Monoclinic SnHgZn3S3Te2 from first principles

SnHgZn3S3Te2 was derived from Cd2Zn3S3Te2 (Cm; itself made from ZnS by substitution) by replacing 50% of the Cd by Hg in an ordered pattern, then replacing Cd by Sn.

Method
The geometry is from HSE06 (420 eV cutoff) under symmetry constraints. Values from r2SCAN and the machine-learned potential MACE-MPA-0+D3(BJ) follow a separate relaxation.

Computing times, on virtual CPUs of a shared AMD EPYC server
Method | k-points | One run
HSE06 | 3×3×3 | 52 s on 2 CPUs
r2SCAN | 6×6×6 | 3.1 min on 1 CPU
r2SCAN+rVV10 | 6×6×6 | 86 s on 1 CPU
r2SCANh | 4×4×4 | 1.8 min on 4 CPUs
MACE-MPA-0+D3(BJ) | n/a | under 1 s on 1 CPU
One run is the wall time to compute the 10-atom cell from scratch, at fixed geometry with those k-points, plus any analysis of its bands, orbitals and charges, which differs between methods. Semilocal runs correct the energies, forces and stresses of HSE06 and r2SCANh for a coarse k-mesh, and a single run's time leaves them out.

Spin-orbit coupling is left out of the properties listed below, though the crystal holds Hg and Te. The formation energy's elemental references include the S8 molecule. The HSE06 k-mesh is coarse, which can put its gap about 0.1 eV off.

Structure
The crystal is monoclinic, Cm (No. 8), with a = 13.166 Å, b = 4.190 Å, c = 10.809 Å, β = 118.5°. Its sites are S 2a (0.5916, 0, 0.1162), 2a (0.8274, 0, 0.0235), 2a (0.3751, 0, 0.3421); Zn 2a (0.0050, 0, 0.0111), 2a (0.7963, 0, 0.2247), 2a (0.3969, 0, 0.5739); Hg 2a (0.5737, 0, 0.3401); Sn 2a (0.2529, 0, 0.8449); Te 2a (0.0001, 0, 0.7527), 2a (0.1809, 0, 0.5208).

Properties
Band gap (eV): HSE06 gives 1.65, r2SCAN gives 1.17
Formation energy (eV/atom): HSE06 gives −0.500, r2SCAN gives −0.493, MACE-MPA-0+D3(BJ) gives −0.419
Volume per atom (Å³): HSE06 gives 26.21, r2SCAN gives 25.88, MACE-MPA-0+D3(BJ) gives 25.58
Harmonic-mean hole mass (m_e): r2SCAN gives 0.39

In HSE06 the gap is indirect.

Stability
At 0 K, HSE06 finds no imaginary vibration at the zone centre, though PBEsol in a DFT program finds it unstable against strain.